Tetragonal Ta5B2Si from first principles

This crystal was modelled from V5B2Si (I4/mcm) by replacing V by Ta.

Structure relaxed by r2SCAN in the program VASP. Relaxed separately: the machine-learned potential PET-OMat-S.

Computing times, on virtual CPUs of a shared Intel Xeon server
Method | k-points | One run
r2SCAN (VASP) | 7×7×7 | 2.6 min on 12 CPUs
MS2 (VASP) | 7×7×7 | 6.4 min on 4 CPUs
PET-OMat-S | n/a | under 1 s on 1 CPU
One run is the wall time to compute the 16-atom cell from scratch, at fixed geometry with those k-points, plus any analysis of its bands, orbitals and charges, which differs between methods.

The density of states is a broadened average over interpolated bands, and can be 20% or more from the value at the Fermi level itself.

The crystal is tetragonal (I4/mcm). Its primitive cell in extended XYZ format, in Å:
16
Lattice="-3.1097 3.1097 5.7825 3.1097 -3.1097 5.7825 3.1097 3.1097 -5.7825" pbc="T T T"
B 3.838 0.729 0
B 2.381 0.729 5.782
B 0.729 2.381 0
B -0.729 2.381 5.782
Si 0 0 8.674
Si 0 0 2.891
Ta 2.068 1.042 -1.607
Ta 1.042 4.151 -1.607
Ta 2.068 -1.042 4.176
Ta 2.068 -1.042 7.389
Ta 1.042 2.068 4.176
Ta 1.042 2.068 7.389
Ta 2.068 1.042 1.607
Ta 1.042 4.151 1.607
Ta 0 0 5.782
Ta 0 0 0

Formation energy (eV/atom): r2SCAN gives −0.724, PET-OMat-S gives −0.669
Volume per atom (Å³): r2SCAN gives 13.98, PET-OMat-S gives 14.12
Bulk modulus (GPa): PET-OMat-S gives 244
Density of states within 0.4 eV of E_F (states/eV per atom): r2SCAN gives 0.32

It has no band gap in r2SCAN, and the states at the Fermi level are mainly Ta d.

At 0 K, PET-OMat-S finds no imaginary vibration at the zone centre.